Relaxed structures: In3GaTe2Se2

One point defect at a time was put into In3GaTe2Se2: Te-on-Se antisite (site 1 of 2); Ga-on-Te antisite (next to 3 In); In-on-Te antisite (next to 3 In). The perfect cell has 32 atoms. Its lattice was held, and the atoms relaxed.

In3GaTe2Se2 (P3m1), relaxed in PBE+D3(BJ) (VASP):
{"group": "P3m1", "cell": {"a": 4.123, "c": 16.725}, "sites": [["Ga", "1a", 0, 0, 0.5715], ["In", "1a", 0, 0, 0.4145], ["In", "1b", "1/3", "2/3", 0.0939], ["In", "1b", "1/3", "2/3", 0.9274], ["Se", "1b", "1/3", "2/3", 0.341], ["Se", "1c", "2/3", "1/3", 0.1677], ["Te", "1b", "1/3", "2/3", 0.6471], ["Te", "1c", "2/3", "1/3", 0.8369]]}

A neutral Te-on-Se antisite (site 1 of 2) in In3GaTe2Se2 (P3m1), 32-atom cell, relaxed in PBE+D3(BJ) (VASP):
{"group": "P3m1", "cell": {"a": 8.247, "c": 16.725}, "sites": [["Ga", "1c", "2/3", "1/3", 0.5747], ["Ga", "3d", 0.1668, 0.3336, 0.5725], ["In", "1b", "1/3", "2/3", 0.0923], ["In", "1b", "1/3", "2/3", 0.9256], ["In", "1c", "2/3", "1/3", 0.4184], ["In", "3d", 0.167, 0.3341, 0.4157], ["In", "3d", 0.3366, 0.1683, 0.9248], ["In", "3d", 0.341, 0.1705, 0.0907], ["Se", "1b", "1/3", "2/3", 0.3413], ["Se", "3d", 0.3359, 0.168, 0.3433], ["Se", "3d", 0.5001, 0.0002, 0.166], ["Te", "1a", 0, 0, 0.1768], ["Te", "1a", 0, 0, 0.8368], ["Te", "1b", "1/3", "2/3", 0.6479], ["Te", "3d", 0.0014, 0.5007, 0.8339], ["Te", "3d", 0.3319, 0.1659, 0.6485]]}

A neutral Ga-on-Te antisite (next to 3 In) in In3GaTe2Se2 (P3m1), 32-atom cell, spin-polarized, relaxed in PBE+D3(BJ) (VASP):
{"group": "P3m1", "cell": {"a": 8.247, "c": 16.725}, "sites": [["Ga", "1a", 0, 0, 0.7949], ["Ga", "1c", "2/3", "1/3", 0.5789], ["Ga", "3d", 0.1682, 0.3363, 0.5768], ["In", "1b", "1/3", "2/3", 0.0912], ["In", "1b", "1/3", "2/3", 0.9238], ["In", "1c", "2/3", "1/3", 0.4199], ["In", "3d", 0.1672, 0.3344, 0.4192], ["In", "3d", 0.2829, 0.1415, 0.9201], ["In", "3d", 0.3293, 0.1646, 0.0892], ["Se", "1a", 0, 0, 0.1684], ["Se", "1b", "1/3", "2/3", 0.3444], ["Se", "3d", 0.3337, 0.1669, 0.346], ["Se", "3d", 0.5005, 0.0009, 0.1638], ["Te", "1b", "1/3", "2/3", 0.6545], ["Te", "3d", 0.3296, 0.1648, 0.6535], ["Te", "3d", 0.5038, 0.0076, 0.8393]]}

A neutral In-on-Te antisite (next to 3 In) in In3GaTe2Se2 (P3m1), 32-atom cell, spin-polarized, relaxed in PBE+D3(BJ) (VASP):
{"group": "P3m1", "cell": {"a": 8.247, "c": 16.725}, "sites": [["Ga", "1c", "2/3", "1/3", 0.5742], ["Ga", "3d", 0.1687, 0.3374, 0.5745], ["In", "1a", 0, 0, 0.7923], ["In", "1b", "1/3", "2/3", 0.0921], ["In", "1b", "1/3", "2/3", 0.9246], ["In", "1c", "2/3", "1/3", 0.4159], ["In", "3d", 0.1675, 0.3351, 0.4171], ["In", "3d", 0.289, 0.1445, 0.9246], ["In", "3d", 0.3304, 0.1652, 0.0931], ["Se", "1a", 0, 0, 0.1711], ["Se", "1b", "1/3", "2/3", 0.3422], ["Se", "3d", 0.0011, 0.5006, 0.1668], ["Se", "3d", 0.3325, 0.1662, 0.3439], ["Te", "1b", "1/3", "2/3", 0.6532], ["Te", "3d", 0.3316, 0.1658, 0.6501], ["Te", "3d", 0.5044, 0.0088, 0.8412]]}
